Relaxed structures: NbMoCo4

A uniaxial stress strained NbMoCo4 along [111]. Positive strain is tensile. The atoms and the rest of the lattice relaxed, so that the only stress is the imposed one.

NbMoCo4 (F-43m), +1% uniaxial strain along [111], relaxed in PBEsol (VASP):
{"group": "R3m", "cell": {"a": 4.641, "c": 11.513}, "sites": [["Co", "3a", 0, 0, 0.6257], ["Co", "9b", 0.0009, 0.5004, 0.1258], ["Mo", "3a", 0, 0, 0.2474], ["Nb", "3a", 0, 0, 0.9994]]}

NbMoCo4 (F-43m), +2% uniaxial strain along [111], relaxed in PBEsol (VASP):
{"group": "R3m", "cell": {"a": 4.629, "c": 11.627}, "sites": [["Co", "3a", 0, 0, 0.3736], ["Co", "9b", 0.1671, 0.3343, 0.2069], ["Mo", "3a", 0, 0, 0.7547], ["Nb", "3a", 0, 0, 0.001]]}

NbMoCo4 (F-43m), +3% uniaxial strain along [111], relaxed in PBEsol (VASP):
{"group": "R3m", "cell": {"a": 4.618, "c": 11.741}, "sites": [["Co", "3a", 0, 0, 0.3731], ["Co", "9b", 0.1671, 0.3342, 0.2064], ["Mo", "3a", 0, 0, 0.7565], ["Nb", "3a", 0, 0, 0.0013]]}

NbMoCo4 (F-43m), +3% uniaxial strain along [111], other dimensions held, relaxed in PBEsol (VASP):
{"group": "R3m", "cell": {"a": 4.654, "c": 11.741}, "sites": [["Co", "3a", 0, 0, 0.3727], ["Co", "9b", 0.1672, 0.3344, 0.206], ["Mo", "3a", 0, 0, 0.7572], ["Nb", "3a", 0, 0, 0.0019]]}
